Monoclinic OsInO4 from first principles

This crystal was modelled from RuAlO4 (P21/c) by replacing Ru by Os, then replacing Al by In.

The geometry is from r2SCAN (VASP, 520 eV cutoff) under symmetry constraints. Values from PBEsol (VASP) and the machine-learned potential MACE-MPA-0 follow a separate relaxation.

Computing times, on virtual CPUs of a shared Intel Xeon server
Method | k-points | One run
r2SCAN (VASP) | 6×7×6 | 5.5 min on 16 CPUs
PBEsol (VASP) | 6×7×6 | 3.4 min on 6 CPUs
SCAN+rVV10 (VASP) | 6×7×6 | 6.4 min on 8 CPUs
SCAN (VASP) | 6×7×6 | 7.1 min on 8 CPUs
HSE06 (VASP) | 4×4×4 | 2.4 h on 16 CPUs
MACE-MPA-0 | n/a | under 1 s on 1 CPU
One run is the wall time to compute the 12-atom cell from scratch, at fixed geometry with those k-points, plus any analysis of its bands, orbitals and charges, which differs between methods.

r2SCAN tends to overstate a metal's moments. r2SCAN often misses the gap of magnetic compounds like this one. Optical values are for the mean permittivity over polarisations, from direct transitions, broadened by 0.1 eV or more, and lack excitons, local fields and phonons. They have a k-mesh of their own (8×10×8), which can leave them a few per cent off. Free electrons have Gaussian fillings of 0.2 eV here, and an assumed damping of 0.1 eV. In tests on transparent crystals, the index at 589 nm was typically 11% too high in PBEsol and 6% too high in r2SCAN. In tests on known metals, the reflectance of orange or red light was typically 5 points off, but up to 30 in coloured ones such as copper and gold. Where d or f shells are partly filled, semilocal DFT can put their empty levels several eV too low, or make an insulator a metal, and the spectrum is then far off. In tests on known crystals, the index and extinction at 193 nm were typically 0.1 off, and at times 0.6. The spins were started parallel, and another order may lie lower.

Formation energy (eV/atom): r2SCAN gives −1.363, MACE-MPA-0 gives −1.365
Spin moment per atom (μB): r2SCAN gives 0.41, PBEsol gives 0.08
Volume per atom (Å³): r2SCAN gives 11.95, MACE-MPA-0 gives 12.17
Reflectance at 589 nm (%): r2SCAN gives 22.6
Refractive index at 589 nm: r2SCAN gives 2.80
Extinction coefficient at 193 nm: r2SCAN gives 1.17

It has no band gap in r2SCAN, and the states at the Fermi level are mainly Os d and O p.

At 0 K, MACE-MPA-0 finds no imaginary vibration in a supercell of 24 atoms.

The crystal is monoclinic (P21/c). Its primitive cell in POSCAR format:
OsInO4
1.0
5.7404 0 0.1926
0 4.727 0
-2.1333 0 5.2145
O In Os
8 2 2
Direct
0.1708 0.666 0.8729
0.8292 0.334 0.1271
0.8292 0.166 0.6271
0.1708 0.834 0.3729
0.3695 0.2142 0.1785
0.6305 0.7858 0.8215
0.6305 0.7142 0.3215
0.3695 0.2858 0.6785
0 0.5 0.5
0 0 0
0.5 0.5 0
0.5 0 0.5